Computed properties of VPSiO (Pmc21)

VPSiO was modelled from MnPSiO (Pmc21) by replacing Mn by V.

How was it computed?
We optimised the atoms and lattice with plane-wave PBEsol in VASP, keeping the symmetry.

Computing times, on virtual CPUs of a shared AMD EPYC server
Method | k-points | One run
PBEsol (VASP) | 11×5×9 | 3.8 min on 2 CPUs
One run is the wall time to compute the 8-atom cell from scratch, at fixed geometry with those k-points, plus any analysis of its bands, orbitals and charges, which differs between methods.

The cell's proportions changed by 26% as it relaxed. A machine-learned potential finds that this structure, once disturbed, distorts and gains at least 36 meV per atom. The formation energy's elemental references include orthorhombic P. The density of states is a broadened average over interpolated bands, and can be 20% or more from the value at the Fermi level itself. Bulk VPSiO was computed with parallel spins. At its relaxed geometry under PBEsol, one antiparallel start ends about 90 meV per magnetic atom lower, so the moment, gap and stability given are not the ground state's.

Where are the atoms?
The crystal is orthorhombic (Pmc21). Its primitive cell in POSCAR format:
VPSiO
1.0
3.3636 0 0
0 6.7632 0
0 0 4.7646
O Si P V
2 2 2 2
Direct
0.5 0.4146 0.969
0.5 0.5854 0.469
0.5 0.3525 0.6214
0.5 0.6475 0.1214
0 0.1816 0.4491
0 0.8184 0.9491
0 0.158 0.9606
0 0.842 0.4606

What does the calculation predict?
Property | PBEsol
Formation energy (eV/atom) | −0.753
Spin moment per atom (μB) | 0.13
Volume per atom (Å³) | 13.55
Density of states at E_F (states/eV per atom) | 0.69

It has no band gap in PBEsol, and the states at the Fermi level are mainly V d. The machine-learned potential PET-OMat-S has no result, as it relaxes the crystal to another structure. PBEsol+DMFT in the program w2dynamics has no result, as its moments came out too far above those with which the cell was relaxed.